Crystal record: Pd2Co2SeSTe2 (P3m1)

Pd2Co2SeSTe2 was built from PdNiSeTe (P3m1; itself made from PdTe by substitution) by making a 1 + 1 superlattice of Se and S (0001) planes, then replacing Ni by Co.

We optimised the atoms and lattice with plane-wave PBE in GPAW, keeping the symmetry. For comparison we relaxed it with the machine-learned potential PET-OMat-S.

Computing times, on virtual CPUs of a shared server
Method | k-points | One run
PBE (GPAW) | 10×10×3 | 2.1 min on 6 CPUs
revTPSS (VASP) | 10×10×3 | not given
PET-OMat-S | n/a | under 1 s on 1 CPU
One run is the wall time to compute the 8-atom cell from scratch, at fixed geometry with those k-points, plus any analysis of its bands, orbitals and charges, which differs between methods.

A machine-learned potential finds that this structure, once disturbed, distorts and gains at least 10 meV per atom. The density of states is a broadened average over interpolated bands, and can be 20% or more from the value at the Fermi level itself. The properties listed below are for a state with no moment on Co. The formation energy's elemental references include the S8 molecule.

The crystal is trigonal (P3m1). Its primitive cell in JSON:
{"lattice_angstrom": [[3.8344, 0.0, 0.0], [-1.9172, 3.3207, 0.0], [0.0, 0.0, 11.2045]], "species": ["Co", "Co", "S", "Se", "Pd", "Pd", "Te", "Te"], "fractional": [[0.0, 0.0, 0.2601], [0.0, 0.0, 0.7541], [0.6667, 0.3333, 0.35], [0.6667, 0.3333, 0.8539], [0.0, 0.0, 0.4967], [0.0, 0.0, 0.0015], [0.3333, 0.6667, 0.1463], [0.3333, 0.6667, 0.6375]]}

Property | PBE | PET-OMat-S
Formation energy (eV/atom) | −0.159 | −0.181
Volume per atom (Å³) | 17.83 | 17.84
Density of states at E_F (states/eV per atom) | 0.79 | n/a

It has no band gap in PBE, and the states at the Fermi level are mainly Co d and Pd d.

At 0 K, PET-OMat-S finds it unstable, with imaginary vibration at the zone centre (down to 32i cm⁻¹).